Relaxed structures: BeO

In BeO, every Be atom was replaced by Mg or Cd. Each began in the structure of BeO, and the atoms and the lattice relaxed within its symmetry.

BeO (P63mc), relaxed in SCAN (GPAW):
{"group": "P6_3mc", "cell": {"a": 2.703, "c": 4.386}, "sites": [["Be", "2b", "1/3", "2/3", 0.9999], ["O", "2b", "1/3", "2/3", 0.3781]]}

BeO (P63mc), relaxed in HISS (our DFT code):
{"group": "P6_3mc", "cell": {"a": 2.68, "c": 4.349}, "sites": [["Be", "2b", "1/3", "2/3", 0], ["O", "2b", "1/3", "2/3", 0.378]]}

MgO (P63mc), relaxed in TM (VASP):
{"group": "P6_3mc", "cell": {"a": 3.301, "c": 4.995}, "sites": [["Mg", "2b", "1/3", "2/3", 0.9897], ["O", "2b", "1/3", "2/3", 0.3883]]}

MgO (P63mc), relaxed in HISS (our DFT code):
{"group": "P6_3mc", "cell": {"a": 3.28, "c": 5.011}, "sites": [["Mg", "2b", "1/3", "2/3", 0.9913], ["O", "2b", "1/3", "2/3", 0.3867]]}

CdO (P63mc), relaxed in SCAN (GPAW):
{"group": "P6_3mc", "cell": {"a": 3.636, "c": 5.636}, "sites": [["Cd", "2b", "1/3", "2/3", 0.9926], ["O", "2b", "1/3", "2/3", 0.3854]]}
